Relaxed structures: Ta2WMoSe8

In Ta2WMoSe8, every Mo atom was replaced by Ti, Zr, Nb or Pt. Each began in the structure of Ta2WMoSe8, and the atoms and the lattice relaxed within its symmetry.

Ta2WTiSe8 (P-6m2), relaxed in rev-vdW-DF2 (VASP):
{"group": "P-6m2", "cell": {"a": 3.414, "c": 25.863}, "sites": [["Se", "2g", 0, 0, 0.1849], ["Se", "2g", 0, 0, 0.316], ["Se", "2h", "1/3", "2/3", 0.0637], ["Se", "2h", "1/3", "2/3", 0.4369], ["Ta", "2h", "1/3", "2/3", 0.2506], ["Ti", "1b", 0, 0, 0.5], ["W", "1a", 0, 0, 0]]}

Ta2WZrSe8 (P-6m2), relaxed in rev-vdW-DF2 (VASP):
{"group": "P-6m2", "cell": {"a": 3.464, "c": 25.989}, "sites": [["Se", "2g", 0, 0, 0.1833], ["Se", "2g", 0, 0, 0.3125], ["Se", "2h", "1/3", "2/3", 0.0627], ["Se", "2h", "1/3", "2/3", 0.4324], ["Ta", "2h", "1/3", "2/3", 0.248], ["W", "1a", 0, 0, 0], ["Zr", "1b", 0, 0, 0.5]]}

Ta2WNbSe8 (P-6m2), relaxed in rev-vdW-DF2 (VASP):
{"group": "P-6m2", "cell": {"a": 3.41, "c": 25.947}, "sites": [["Nb", "1b", 0, 0, 0.5], ["Se", "2g", 0, 0, 0.1842], ["Se", "2g", 0, 0, 0.315], ["Se", "2h", "1/3", "2/3", 0.0635], ["Se", "2h", "1/3", "2/3", 0.4345], ["Ta", "2h", "1/3", "2/3", 0.2497], ["W", "1a", 0, 0, 0]]}

Ta2WPtSe8 (P-6m2), relaxed in rev-vdW-DF2 (VASP):
{"group": "P-6m2", "cell": {"a": 3.421, "c": 25.316}, "sites": [["Pt", "1b", 0, 0, 0.5], ["Se", "2g", 0, 0, 0.1878], ["Se", "2g", 0, 0, 0.3214], ["Se", "2h", "1/3", "2/3", 0.0649], ["Se", "2h", "1/3", "2/3", 0.4361], ["Ta", "2h", "1/3", "2/3", 0.2547], ["W", "1a", 0, 0, 0]]}
